Relaxed structures: HfZrTiN3

In HfZrTiN3, a fraction x of the Hf atoms was replaced by Nb. Every composition used one cell of 12 atoms with 2 of these sites, and the atoms and the lattice relaxed.

HfZrTiN3 (Fmm2), relaxed in PBEsol (VASP):
{"group": "Fmm2", "cell": {"a": 4.435, "b": 4.447, "c": 13.323}, "sites": [["Hf", "4a", 0, 0, 0.6618], ["N", "4a", 0, 0, 0.1642], ["N", "4a", 0, 0, 0.5027], ["N", "4a", 0, 0, 0.833], ["Ti", "4a", 0, 0, 0.9983], ["Zr", "4a", 0, 0, 0.3401]]}

NbZrTiN3 (Fmm2), relaxed in PBEsol (VASP):
{"group": "Fmm2", "cell": {"a": 4.395, "b": 4.403, "c": 13.168}, "sites": [["N", "4a", 0, 0, 0.1633], ["N", "4a", 0, 0, 0.4998], ["N", "4a", 0, 0, 0.8369], ["Nb", "4a", 0, 0, 0.339], ["Ti", "4a", 0, 0, 0.9951], ["Zr", "4a", 0, 0, 0.6658]]}
